TaWRuNi5 (Amm2)

TaWRuNi5 was built from TaWIrCo5 (Amm2; itself made from TaCo3 by substitution) by replacing Co by Ni, then replacing Ir by Ru.

r2SCAN: meta-GGA DFT (our DFT code), gave the structure
HSE06: hybrid DFT (our DFT code), relaxed for itself
PBEsol: plane-wave DFT (our DFT code), relaxed for itself
MACE-MPA-0: machine-learned potential, relaxed for itself

Computing times, on virtual CPUs of a shared AMD EPYC server
Method | k-points | One run
r2SCAN (our DFT code) | 9×8×8 | 1.9 min on 1 CPU
PBEsol (our DFT code) | 9×8×8 | 77 s on 1 CPU
OFR2 (VASP) | 9×8×8 | not given
r2SCAN+rVV10 (our DFT code) | 9×8×8 | 67 s on 1 CPU
HSE06 (our DFT code) | 7×7×7 | 68 s on 6 CPUs
MACE-MPA-0 | n/a | under 1 s on 1 CPU
One run is the wall time to compute the 8-atom cell from scratch, at fixed geometry with those k-points, plus any analysis of its bands, orbitals and charges, which differs between methods.

The properties listed below are for a state with no moment on Ni. HSE06 tends to make a metal's bands too wide and its moments too large, so a GGA is often nearer to measurement. The density of states is a broadened average over interpolated bands, and can be 20% or more from the value at the Fermi level itself. The k-mesh alone can make changes of about 3% in the density of states, so its trend here is hardly resolved.

The crystal is orthorhombic, Amm2 (No. 38), with a = 4.214 Å, b = 5.142 Å, c = 9.034 Å. Its sites are Ni 2a (0, 0, 0.839), 4d (0, 0.249, 0.075), 4e (1/2, 0.252, 0.421); Ta 2b (1/2, 0, 0.673); W 2a (0, 0, 0.332); Ru 2b (1/2, 0, 0.164).

Property | r2SCAN | HSE06 | PBEsol | MACE-MPA-0
Formation energy (eV/atom) | −0.184 | −0.129 | −0.233 | −0.194
Volume per atom (Å³) | 12.23 | 12.15 | 12.12 | 12.58
Bulk modulus (GPa) | n/a | n/a | n/a | 222
Density of states at E_F (states/eV per atom) | 0.62 | 0.33 | 0.68 | n/a
Highest phonon at Γ (cm⁻¹) | n/a | n/a | 292 | 214

It has no band gap in r2SCAN, and the states at the Fermi level are mainly Ni d and W d. It has none in HSE06 either.

At 0 K, PBEsol finds no imaginary vibration at the zone centre.